Relaxed structures: Rb2MgCdF6

One point defect at a time was put into Rb2MgCdF6: F vacancy; Rb vacancy; F interstitial. The perfect cell has 30 atoms. Its lattice was held, and the atoms relaxed.

A neutral F vacancy in Rb2MgCdF6 (Fm-3m), 30-atom cell, spin-polarized, relaxed in r2SCAN:
{"group": "Fmm2", "cell": {"a": 8.448, "b": 25.345, "c": 8.448}, "sites": [["Cd", "4a", 0, 0, 0.863], ["Cd", "8c", 0, 0.1668, 0.3318], ["F", "4a", 0, 0, 0.5845], ["F", "8c", 0, 0.078, 0.3299], ["F", "8c", 0, 0.0902, 0.8263], ["F", "8c", 0, 0.1669, 0.0693], ["F", "8c", 0, 0.168, 0.5948], ["F", "8c", 0, 0.2456, 0.8327], ["F", "8d", 0.2233, 0, 0.3119], ["F", "16e", 0.2372, 0.1675, 0.8327], ["Mg", "4a", 0, 0, 0.3569], ["Mg", "8c", 0, 0.1674, 0.8327], ["Rb", "8b", 0.25, 0.25, 0.0823], ["Rb", "16e", 0.2441, 0.0853, 0.5863]]}

A neutral F vacancy in Rb2MgCdF6 (Fm-3m), 30-atom cell, spin-polarized, relaxed in PBEsol (doubtful):
{"group": "Fmm2", "cell": {"a": 8.449, "b": 25.346, "c": 8.449}, "sites": [["Cd", "4a", 0, 0, 0.8582], ["Cd", "8c", 0, 0.1668, 0.3328], ["F", "4a", 0, 0, 0.5812], ["F", "8c", 0, 0.0783, 0.3284], ["F", "8c", 0, 0.0899, 0.8295], ["F", "8c", 0, 0.1672, 0.0709], ["F", "8c", 0, 0.1678, 0.5955], ["F", "8c", 0, 0.2458, 0.8335], ["F", "8d", 0.224, 0, 0.3055], ["F", "16e", 0.2377, 0.1676, 0.8337], ["Mg", "4a", 0, 0, 0.3537], ["Mg", "8c", 0, 0.1675, 0.8341], ["Rb", "8b", 0.25, 0.25, 0.0834], ["Rb", "16e", 0.2434, 0.0857, 0.5871]]}

A neutral Rb vacancy in Rb2MgCdF6 (Fm-3m), 30-atom cell, spin-polarized, relaxed in r2SCAN:
{"group": "I-4m2", "cell": {"a": 5.974, "c": 25.345}, "sites": [["Cd", "2b", 0, 0, 0.5], ["Cd", "4e", 0, 0, 0.1694], ["F", "4e", 0, 0, 0.0801], ["F", "4e", 0, 0, 0.2549], ["F", "4e", 0, 0, 0.4123], ["F", "8g", 0.2364, 0.2364, 0], ["F", "16j", 0.2303, 0.2479, 0.3364], ["Mg", "2a", 0, 0, 0], ["Mg", "4e", 0, 0, 0.3321], ["Rb", "2c", 0, 0.5, 0.25], ["Rb", "4f", 0, 0.5, 0.0823], ["Rb", "4f", 0, 0.5, 0.5854]]}

A neutral Rb vacancy in Rb2MgCdF6 (Fm-3m), 30-atom cell, spin-polarized, relaxed in PBEsol:
{"group": "I-4m2", "cell": {"a": 5.974, "c": 25.346}, "sites": [["Cd", "2c", 0, 0.5, 0.25], ["Cd", "4f", 0, 0.5, 0.5807], ["F", "4f", 0, 0.5, 0.0046], ["F", "4f", 0, 0.5, 0.1626], ["F", "4f", 0, 0.5, 0.6697], ["F", "8h", 0.237, 0.263, 0.75], ["F", "16j", 0.2302, 0.2512, 0.0867], ["Mg", "2d", 0, 0.5, 0.75], ["Mg", "4f", 0, 0.5, 0.082], ["Rb", "2a", 0, 0, 0], ["Rb", "4e", 0, 0, 0.1676], ["Rb", "4e", 0, 0, 0.3357]]}

A neutral F interstitial in Rb2MgCdF6 (Fm-3m), 30-atom cell, spin-polarized, relaxed in r2SCAN:
31
Lattice="4.2242 0 4.2242 4.2242 0 -4.2242 0 12.6726 -4.2242" pbc="T T T"
Mg 4.224 12.653 -8.36
F 4.224 12.555 -6.352
F 4.224 8.453 -6.158
F 2.23 8.485 -4.161
Mg 4.224 8.477 -4.167
F 6.219 8.485 -4.161
F 4.224 10.461 -4.162
Cd 4.224 4.238 -4.126
F 4.224 6.477 -4.109
F 1.999 12.638 -4.133
F 6.449 12.638 -4.133
F 4.224 1.947 -3.973
F 4.224 8.535 -2.17
Rb 2.222 6.466 -2.057
Rb 6.226 6.466 -2.057
Rb 2.271 1.977 -2.026
Rb 6.178 1.977 -2.026
Rb 2.113 10.566 -2.035
Rb 6.336 10.566 -2.035
F 4.224 4.237 -1.945
F 4.224 6.294 -0.148
F 4.224 2.223 -0.05
Mg 4.224 4.247 0.01
Cd 4.224 0.003 0.11
F 2.234 4.238 0.083
F 6.214 4.238 0.083
Cd 4.224 8.482 0.071
F 4.224 10.677 0.052
F 4.224 5.047 1.892
F 4.224 0.024 2.324
F 4.224 3.216 2.33

A neutral F interstitial in Rb2MgCdF6 (Fm-3m), 30-atom cell, spin-polarized, relaxed in PBEsol:
31
Lattice="4.2243 0 4.2243 4.2243 0 -4.2243 0 12.673 -4.2243" pbc="T T T"
Mg 4.224 12.651 -8.36
F 4.224 12.554 -6.347
F 4.224 8.455 -6.158
F 2.224 8.483 -4.155
Mg 4.224 8.478 -4.162
F 6.224 8.483 -4.155
F 4.224 10.465 -4.159
Cd 4.224 4.249 -4.126
F 4.224 6.476 -4.1
F 2.004 12.638 -4.133
F 6.445 12.638 -4.133
F 4.224 1.947 -3.961
F 4.224 8.536 -2.159
Rb 2.219 6.462 -2.051
Rb 6.23 6.462 -2.051
Rb 2.267 1.981 -2.03
Rb 6.182 1.981 -2.03
F 4.224 4.241 -1.952
Rb 2.113 10.567 -2.031
Rb 6.336 10.567 -2.031
F 4.224 6.304 -0.155
F 4.224 2.216 -0.055
Mg 4.224 4.234 0.002
Cd 4.224 0.002 0.11
F 2.228 4.238 0.066
F 6.221 4.238 0.066
Cd 4.224 8.488 0.076
F 4.224 10.673 0.054
F 4.224 5.06 1.834
F 4.224 0.016 2.32
F 4.224 3.213 2.377
